Relaxed structures: MoSeTe

Sheets with different numbers of (0001) layers were taken from layered MoSeTe, stacked as in the bulk. Indices refer to the conventional cell of the ordered crystal (R3m). Each sheet stands free in vacuum, and its atoms and in-plane lattice relaxed.

A sheet of MoSeTe (R3m), 2 layers, relaxed in PBE+D3(BJ) (VASP):
6
Lattice="3.3924 0 0 -1.6962 2.9379 0 0 0 23.0343" pbc="T T F"
Te 1.696 0.979 6.484
Mo 0 1.959 8.357
Se 1.696 0.979 9.978
Te 0 0 13.059
Mo 1.696 0.979 14.932
Se 0 0 16.555
